Relaxed structures: Si2Te2I

Sheets with different numbers of (001) layers were taken from layered Si2Te2I, stacked as in the bulk. Indices refer to the conventional cell of the ordered crystal (P-1). Each sheet stands free in vacuum, and its atoms and in-plane lattice relaxed.

Si2Te2I (P-1), relaxed in r2SCAN+D3(BJ) (our DFT code):
{"group": "P-1", "cell": {"a": 6.86, "b": 7.464, "c": 7.991, "alpha": 75.91, "beta": 89.68, "gamma": 64.65}, "sites": [["I", "2i", 0.4262, 0.2762, 0.3456], ["Si", "2i", 0.028, 0.774, 0.0435], ["Si", "2i", 0.3426, 0.4794, 0.0383], ["Te", "2i", 0.0905, 0.9605, 0.2456], ["Te", "2i", 0.2611, 0.3197, 0.8233]]}

A sheet of Si2Te2I (P-1), 1 layer, relaxed in HSE06+D3 (VASP):
10
Lattice="7.534 0.1003 0 -3.0056 6.1673 0 0 0 18.3408" pbc="T T F"
I 1.043 3.894 6.508
Te -2.573 5.831 7.299
Te 4.698 1.852 7.847
Si 2.99 6.108 8.843
Si 1.711 4.14 8.869
Si 1.538 0.159 9.497
Si 2.817 2.128 9.472
Te -0.17 4.415 10.494
Te 7.101 0.437 11.042
I 3.485 2.374 11.833

A sheet of Si2Te2I (P-1), 1 layer, relaxed in rVV10 (our DFT code):
10
Lattice="7.5036 -0.0299 0 -3.1011 6.2174 0 0 0 18.3408" pbc="T T F"
I 0.862 3.84 6.495
Te -2.641 5.829 7.267
Te 4.702 1.85 7.778
Si 2.849 6.09 8.812
Si 1.598 4.09 8.891
Si 1.553 0.097 9.529
Si 2.805 2.097 9.45
Te -0.3 4.338 10.563
Te 7.043 0.359 11.074
I 3.54 2.347 11.846

A sheet of Si2Te2I (P-1), 1 layer, relaxed in r2SCAN+D3(BJ) (our DFT code):
10
Lattice="7.476 0.0436 0 -3.0289 6.1738 0 0 0 18.3408" pbc="T T F"
I 0.973 3.859 6.505
Te -2.583 5.824 7.291
Te 4.663 1.835 7.827
Si 2.915 6.083 8.832
Si 1.656 4.108 8.872
Si 1.532 0.134 9.509
Si 2.791 2.109 9.469
Te -0.216 4.383 10.514
Te 7.03 0.394 11.05
I 3.474 2.358 11.836

A sheet of Si2Te2I (P-1), 2 layers, relaxed in HSE06+D3 (VASP):
20
Lattice="7.5296 0.1065 0 -2.9977 6.1685 0 0 0 25.9843" pbc="T T F"
I 1.131 3.881 6.408
Te -2.47 5.808 7.2
Te 4.795 1.838 7.752
Si 3.09 6.09 8.745
Si 1.808 4.126 8.766
Si 1.628 0.144 9.399
Si 2.907 2.111 9.369
Te -0.055 4.419 10.407
Te 7.189 0.407 10.95
I 3.566 2.354 11.732
I -0.453 2.841 14.253
Te 3.454 4.895 15.035
Te 3.168 0.776 15.578
Si 0.206 3.084 16.615
Si 1.485 5.052 16.586
Si 1.305 1.07 17.218
Si 4.555 5.38 17.239
Te 5.848 3.464 18.233
Te 2.585 5.556 18.785
I 1.982 1.315 19.577

A sheet of Si2Te2I (P-1), 2 layers, relaxed in rVV10 (our DFT code):
20
Lattice="7.4844 -0.0184 0 -3.0833 6.2296 0 0 0 25.9843" pbc="T T F"
I 0.865 3.852 6.486
Te -2.577 5.833 7.254
Te 4.729 1.864 7.77
Si 2.888 6.104 8.792
Si 1.63 4.111 8.87
Si 2.823 2.113 9.432
Si 1.573 0.111 9.523
Te -0.212 4.415 10.596
Te 7.039 0.343 11.073
I 3.534 2.377 11.837
I -0.526 2.776 14.147
Te 3.454 4.792 14.911
Te 3.22 0.738 15.388
Si 1.435 5.042 16.462
Si 0.186 3.04 16.553
Si 1.378 1.042 17.114
Si 4.522 5.26 17.192
Te 5.764 3.271 18.214
Te 2.503 5.549 18.73
I 2.143 1.302 19.498

A sheet of Si2Te2I (P-1), 2 layers, relaxed in r2SCAN+D3(BJ) (our DFT code):
20
Lattice="7.4573 0.0492 0 -3.016 6.1774 0 0 0 25.9843" pbc="T T F"
I 1.004 3.862 6.462
Te -2.512 5.817 7.248
Te 4.705 1.835 7.781
Si 1.703 4.112 8.824
Si 2.965 6.083 8.785
Si 2.831 2.112 9.419
Si 1.574 0.137 9.47
Te -0.136 4.418 10.497
Te 7.051 0.38 11.014
I 3.509 2.368 11.786
I -0.465 2.792 14.198
Te 3.45 4.829 14.97
Te 3.18 0.743 15.488
Si 1.47 5.023 16.515
Si 0.213 3.048 16.566
Si 1.341 1.048 17.16
Si 4.521 5.304 17.199
Te 5.797 3.375 18.203
Te 2.54 5.521 18.736
I 2.041 1.298 19.522

A sheet of Si2Te2I (P-1), 4 layers, relaxed in HSE06+D3 (VASP):
40
Lattice="7.515 0.1128 0 -2.9859 6.1805 0 0 0 41.2714" pbc="T T F"
I 1.03 3.908 6.41
Te -2.514 5.835 7.193
Te 4.71 1.86 7.718
Si 3.019 6.13 8.72
Si 1.738 4.164 8.756
Si 2.836 2.147 9.349
Si 1.557 0.177 9.394
Te -0.102 4.482 10.419
Te 7.091 0.449 10.927
I 3.527 2.404 11.698
I -0.425 2.815 14.151
Te 3.561 4.877 14.918
Te 3.238 0.741 15.423
Si 1.575 5.041 16.445
Si 0.293 3.077 16.491
Si 1.391 1.059 17.078
Si 4.64 5.387 17.125
Te -1.55 3.396 18.149
Te 2.654 5.551 18.652
I 2.108 1.322 19.417
I 5.684 1.834 21.854
Te 2.153 3.786 22.619
Te -1.158 5.827 23.123
Si 0.167 3.949 24.146
Si 6.401 2.097 24.194
Si 3.232 4.295 24.827
Si 4.513 6.26 24.781
Te 4.555 2.415 25.849
Te 1.246 4.46 26.353
I 0.702 0.228 27.12
I 4.266 0.752 29.573
Te 0.702 2.707 30.344
Te 4.908 4.855 30.853
Si 4.956 1.009 31.923
Si -1.28 2.866 31.877
Si 3.068 5.172 32.515
Si 1.788 3.206 32.551
Te 3.083 1.296 33.553
Te -0.195 3.389 34.079
I 3.777 5.428 34.862

A sheet of Si2Te2I (P-1), 4 layers, relaxed in rVV10 (our DFT code):
40
Lattice="7.4735 -0.0124 0 -3.0736 6.2364 0 0 0 41.2714" pbc="T T F"
I 0.841 3.862 6.468
Te -2.589 5.843 7.237
Te 4.697 1.871 7.748
Si 2.864 6.118 8.773
Si 1.607 4.124 8.852
Si 2.794 2.124 9.413
Si 1.546 0.12 9.506
Te -0.23 4.434 10.583
Te 6.999 0.357 11.055
I 3.506 2.39 11.818
I -0.538 2.783 14.132
Te 3.493 4.796 14.889
Te 3.247 0.748 15.371
Si 1.468 5.049 16.433
Si 0.212 3.055 16.523
Si 1.394 1.053 17.085
Si 4.538 5.282 17.175
Te -1.64 3.361 18.24
Te 2.513 5.534 18.719
I 2.139 1.325 19.477
I 5.559 1.705 21.794
Te 2.112 3.731 22.552
Te -1.209 5.917 23.032
Si 0.087 3.984 24.096
Si 6.305 1.976 24.187
Si -3.06 6.224 24.748
Si 3.157 4.217 24.838
Te 4.451 2.281 25.901
Te 1.132 4.469 26.382
I 0.763 0.259 27.14
I 4.192 0.639 29.454
Te 0.7 2.673 30.216
Te 4.855 4.832 30.688
Si -1.32 2.921 31.765
Si 4.905 0.905 31.858
Si 3.018 5.141 32.419
Si 1.762 3.147 32.499
Te 3.002 1.158 33.523
Te -0.259 3.435 34.034
I 3.784 5.404 34.803

A sheet of Si2Te2I (P-1), 4 layers, relaxed in r2SCAN+D3(BJ) (our DFT code):
40
Lattice="7.4419 0.0493 0 -3.0092 6.1852 0 0 0 41.2714" pbc="T T F"
I 0.956 3.871 6.441
Te -2.534 5.83 7.224
Te 4.659 1.844 7.748
Si 1.664 4.128 8.8
Si 2.923 6.1 8.754
Si 1.537 0.15 9.448
Si 2.792 2.127 9.391
Te -0.164 4.444 10.482
Te 6.994 0.395 10.986
I 3.476 2.39 11.756
I -0.458 2.786 14.147
Te 3.502 4.825 14.913
Te 3.216 0.735 15.416
Si 1.513 5.024 16.446
Si 0.253 3.053 16.502
Si 1.38 1.053 17.09
Si 4.553 5.316 17.147
Te -1.581 3.372 18.177
Te 2.564 5.514 18.679
I 2.09 1.321 19.444
I 5.601 1.759 21.827
Te 2.118 3.751 22.593
Te -1.179 5.844 23.094
Si 0.129 3.95 24.125
Si 6.311 2.027 24.182
Si 3.169 4.241 24.826
Si 4.429 6.212 24.77
Te 4.476 2.345 25.855
Te 1.18 4.44 26.358
I 0.707 0.245 27.124
I 4.215 0.69 29.516
Te 0.697 2.686 30.285
Te 4.846 4.822 30.79
Si -1.287 2.88 31.823
Si 4.899 0.953 31.88
Si 1.759 3.166 32.517
Si 3.018 5.138 32.472
Te 3.032 1.236 33.523
Te -0.226 3.386 34.047
I 3.726 5.394 34.83
